Relaxed structures: NbS2

A uniaxial stress strained NbS2 along [11-20]. Positive strain is tensile. The atoms and the rest of the lattice relaxed, so that the only stress is the imposed one.

NbS2 (R-3m), relaxed in HSE06+D3(BJ) (our DFT code):
{"group": "R-3m", "cell": {"a": 3.296, "c": 17.589}, "sites": [["Nb", "3a", 0, 0, 0], ["S", "6c", 0, 0, 0.2458]]}

NbS2 (R-3m), relaxed in rev-vdW-DF2 (CP2K):
{"group": "R-3m", "cell": {"a": 3.364, "c": 18.185}, "sites": [["Nb", "3a", 0, 0, 0], ["S", "6c", 0, 0, 0.2477]]}

NbS2 (R-3m), -1% uniaxial strain along [11-20], relaxed in r2SCAN+D3(BJ) (our DFT code):
{"group": "C2/m", "cell": {"a": 5.853, "b": 3.336, "c": 6.357, "beta": 107.81}, "sites": [["Nb", "2a", 0, 0, 0], ["S", "4i", 0.2478, 0, 0.747]]}

NbS2 (R-3m), -1% uniaxial strain along [11-20], relaxed in rVV10 (our DFT code):
{"group": "C2/m", "cell": {"a": 5.919, "b": 3.375, "c": 6.406, "beta": 107.86}, "sites": [["Nb", "2a", 0, 0, 0], ["S", "4i", 0.2472, 0, 0.745]]}

NbS2 (R-3m), -1% uniaxial strain along [11-20], relaxed in r2SCAN+rVV10 (our DFT code):
{"group": "C2/m", "cell": {"a": 5.863, "b": 3.341, "c": 6.395, "beta": 107.72}, "sites": [["Nb", "2a", 0, 0, 0], ["S", "4i", 0.2483, 0, 0.7484]]}

NbS2 (R-3m), -1% uniaxial strain along [11-20], relaxed in HSE06+D3(BJ) (our DFT code):
{"group": "C2/m", "cell": {"a": 5.721, "b": 3.263, "c": 6.167, "beta": 107.85}, "sites": [["Nb", "2a", 0, 0, 0], ["S", "4i", 0.2451, 0, 0.7368]]}

NbS2 (R-3m), -1% uniaxial strain along [11-20], relaxed in rev-vdW-DF2 (CP2K):
{"group": "C2/m", "cell": {"a": 5.839, "b": 3.33, "c": 6.376, "beta": 107.74}, "sites": [["Nb", "2a", 0, 0, 0], ["S", "4i", 0.2463, 0, 0.7427]]}

NbS2 (R-3m), -2% uniaxial strain along [11-20], relaxed in r2SCAN+D3(BJ) (our DFT code):
{"group": "C2/m", "cell": {"a": 5.868, "b": 3.303, "c": 6.365, "beta": 107.75}, "sites": [["Nb", "2a", 0, 0, 0], ["S", "4i", 0.2467, 0, 0.7465]]}

NbS2 (R-3m), -2% uniaxial strain along [11-20], relaxed in rVV10 (our DFT code):
{"group": "C2/m", "cell": {"a": 5.933, "b": 3.34, "c": 6.415, "beta": 107.79}, "sites": [["Nb", "2a", 0, 0, 0], ["S", "4i", 0.2461, 0, 0.7445]]}

NbS2 (R-3m), -2% uniaxial strain along [11-20], relaxed in r2SCAN+rVV10 (our DFT code):
{"group": "C2/m", "cell": {"a": 5.878, "b": 3.308, "c": 6.403, "beta": 107.66}, "sites": [["Nb", "2a", 0, 0, 0], ["S", "4i", 0.2471, 0, 0.7479]]}

NbS2 (R-3m), -2% uniaxial strain along [11-20], relaxed in HSE06+D3(BJ) (our DFT code):
{"group": "C2/m", "cell": {"a": 5.734, "b": 3.23, "c": 6.171, "beta": 107.76}, "sites": [["Nb", "2a", 0, 0, 0], ["S", "4i", 0.2441, 0, 0.7362]]}

NbS2 (R-3m), -2% uniaxial strain along [11-20], relaxed in rev-vdW-DF2 (CP2K):
{"group": "C2/m", "cell": {"a": 5.852, "b": 3.297, "c": 6.385, "beta": 107.69}, "sites": [["Nb", "2a", 0, 0, 0], ["S", "4i", 0.245, 0, 0.7422]]}

NbS2 (R-3m), -3% uniaxial strain along [11-20], relaxed in r2SCAN+D3(BJ) (our DFT code):
{"group": "C2/m", "cell": {"a": 5.883, "b": 3.269, "c": 6.372, "beta": 107.68}, "sites": [["Nb", "2a", 0, 0, 0], ["S", "4i", 0.2456, 0, 0.746]]}

NbS2 (R-3m), -3% uniaxial strain along [11-20], relaxed in rVV10 (our DFT code):
{"group": "C2/m", "cell": {"a": 5.948, "b": 3.306, "c": 6.425, "beta": 107.72}, "sites": [["Nb", "2a", 0, 0, 0], ["S", "4i", 0.245, 0, 0.7441]]}

NbS2 (R-3m), -3% uniaxial strain along [11-20], relaxed in r2SCAN+rVV10 (our DFT code):
{"group": "C2/m", "cell": {"a": 5.893, "b": 3.274, "c": 6.411, "beta": 107.6}, "sites": [["Nb", "2a", 0, 0, 0], ["S", "4i", 0.246, 0, 0.7474]]}

NbS2 (R-3m), -3% uniaxial strain along [11-20], relaxed in HSE06+D3(BJ) (our DFT code):
{"group": "C2/m", "cell": {"a": 5.752, "b": 3.197, "c": 6.174, "beta": 107.7}, "sites": [["Nb", "2a", 0, 0, 0], ["S", "4i", 0.243, 0, 0.7357]]}

NbS2 (R-3m), -3% uniaxial strain along [11-20], relaxed in rev-vdW-DF2 (CP2K):
{"group": "C2/m", "cell": {"a": 5.865, "b": 3.263, "c": 6.394, "beta": 107.62}, "sites": [["Nb", "2a", 0, 0, 0], ["S", "4i", 0.2439, 0, 0.7417]]}

NbS2 (R-3m), -3% uniaxial strain along [11-20], other dimensions held, relaxed in r2SCAN+D3(BJ) (our DFT code):
{"group": "C2/m", "cell": {"a": 5.837, "b": 3.269, "c": 6.349, "beta": 107.85}, "sites": [["Nb", "2a", 0, 0, 0], ["S", "4i", 0.2447, 0, 0.7441]]}

NbS2 (R-3m), -3% uniaxial strain along [11-20], other dimensions held, relaxed in rVV10 (our DFT code):
{"group": "C2/m", "cell": {"a": 5.904, "b": 3.306, "c": 6.396, "beta": 107.92}, "sites": [["Nb", "2a", 0, 0, 0], ["S", "4i", 0.2439, 0, 0.742]]}

NbS2 (R-3m), -3% uniaxial strain along [11-20], other dimensions held, relaxed in r2SCAN+rVV10 (our DFT code):
{"group": "C2/m", "cell": {"a": 5.846, "b": 3.274, "c": 6.387, "beta": 107.77}, "sites": [["Nb", "2a", 0, 0, 0], ["S", "4i", 0.2451, 0, 0.7454]]}

NbS2 (R-3m), -3% uniaxial strain along [11-20], other dimensions held, relaxed in HSE06+D3(BJ) (our DFT code):
{"group": "C2/m", "cell": {"a": 5.709, "b": 3.197, "c": 6.163, "beta": 107.99}, "sites": [["Nb", "2a", 0, 0, 0], ["S", "4i", 0.2415, 0, 0.7341]]}

NbS2 (R-3m), -3% uniaxial strain along [11-20], other dimensions held, relaxed in rev-vdW-DF2 (CP2K):
{"group": "C2/m", "cell": {"a": 5.826, "b": 3.263, "c": 6.365, "beta": 107.77}, "sites": [["Nb", "2a", 0, 0, 0], ["S", "4i", 0.2431, 0, 0.7397]]}
